Crystal record: Lu2Co12As7 (P-6)

The starting structure is that of Dy2Ni12As7 (P-6), with Ni replaced by Co, and Dy replaced by Lu.

VASP relaxed the atoms and the lattice in PBE, with PBE PAW potentials (Co, As, Lu_3), a 520 eV cutoff, Gaussian smearing of 0.1 eV and 3×3×7 k-points along the computed cell's own vectors. The spins are collinear and spin–orbit coupling is left out, so no moment has an orbital part. An atom's moment is the part within a sphere round it, so the atoms' moments needn't add up to the cell's. In a test, such moments on V to Ni lay typically 0.2 to 0.4 μB from measured ordered moments. In a test, a search of spin orders like the one below ended with antiparallel spins for three in four known antiferromagnets, and with parallel ones for seven in eight ferromagnets.

Computing times, on virtual CPUs of a shared server
Method | k-points | Work | Runs | Total CPU time
PBE (VASP) | 3×3×7 | 1 cell of 21 atoms, relaxed | 4 | 3.4 h
A total includes any relaxation, mostly from another method's geometry, and further runs for band edges, spin states, other properties or references, whose cells and meshes can differ.

The PBE formation energy is against the pure elements, each relaxed by the same method, and has no fitted corrections. In a test on known compounds, such values lay typically 0.05 eV per atom from measured enthalpies, and over 0.18 in one case of ten. It doesn't show whether the crystal is stable against other compounds.

Net spin moment of the 21-atom cell: PBE gives 5.45 μB
Formation energy: PBE gives −0.452 eV/atom
Volume: PBE gives 13.26 Å³ per atom

In PBE the state given has parallel spins, and no gap or one of under 0.1 eV. Its spins started with sizes of 2.5 μB on Co. The crystal was first relaxed from a start with parallel spins, and two other patterns of signs were then tried at that geometry. The first state is the one given. The nearest other had antiparallel spins that don't cancel, with a net moment of 2.02 μB for this cell, and lay 9 meV per atom of Co above it. So small a difference leaves the true order open. The relaxation kept the symmetry of the atoms and their starting spins. Any distortions of under 0.02 Å were then averaged out.

The crystal is hexagonal, P-6 (No. 174), with a = 9.333 Å, c = 3.690 Å. These and the sites are of the conventional cell, and the computed one has 21 atoms.

Element | Site | Position | Spin moment in PBE (μB)
Co | 3j | 0.0593, 0.6229, 0 | 0.44
Co | 3j | 0.2772, 0.1220, 0 | 0.31
Co | 3k | 0.4339, 0.0535, 1/2 | 0.24
Co | 3k | 0.1290, 0.2317, 1/2 | 0.93
As | 3j | 0.1178, 0.4087, 0 | −0.01
As | 3k | 0.4077, 0.2930, 1/2 | −0.01
As | 1a | 0, 0, 0 | −0.03
Lu | 1e | 2/3, 1/3, 0 | −0.02
Lu | 1d | 1/3, 2/3, 1/2 | −0.01